Computed properties of RuRhCo2 (Cm)

The starting structure is that of Ru (P6_3/mmc), with 1/2 of the Ru replaced by Co and 1/4 of the Ru replaced by Rh in one ordered arrangement.

PBE: plane-wave DFT (VASP), gave the structure

Computing times, on virtual CPUs of a shared server
Method | k-points | One run
PBE (VASP) | 14×9×14 | 3.4 min on 6 CPUs
TPSS (VASP) | 14×9×14 | 8.7 min on 8 CPUs
One run is the wall time to compute the 4-atom cell from scratch, at fixed geometry with those k-points, plus any analysis of its bands, orbitals and charges, which differs between methods.

The density of states is a broadened average over interpolated bands, and can be 20% or more from the value at the Fermi level itself. The Fermi velocity is from interpolated bands, which at times puts it 10 to 20% too low. Bulk RuRhCo2 was computed with parallel spins. At its relaxed geometry under PBE, one antiparallel start ends about 85 meV per magnetic atom higher, and no other order was tried.

data_RuRhCo2
_symmetry_space_group_name_H-M 'Cm'
_symmetry_Int_Tables_number 8
_cell_length_a 9.475
_cell_length_b 2.649
_cell_length_c 4.483
_cell_angle_alpha 90
_cell_angle_beta 117.94
_cell_angle_gamma 90
loop_
_atom_site_label
_atom_site_fract_x
_atom_site_fract_y
_atom_site_fract_z
Co1 0.8711 0 0.2036
Co2 0.1307 0 0.7992
Ru1 0.6203 0 0.2956
Rh1 0.3779 0 0.7016

Property | PBE
Formation energy (eV/atom) | 0.095
Spin moment per atom (μB) | 0.77
Volume per atom (Å³) | 12.43
Density of states at E_F (states/eV per atom) | 1.30
Mean Fermi velocity (10⁵ m/s) | 2.7

It has no band gap in PBE, and the states at the Fermi level are mainly Co d and Ru d. The machine-learned potential SevenNet-0 has no result, as it relaxes the parent to another structure.

In PBE it is unstable against its elements.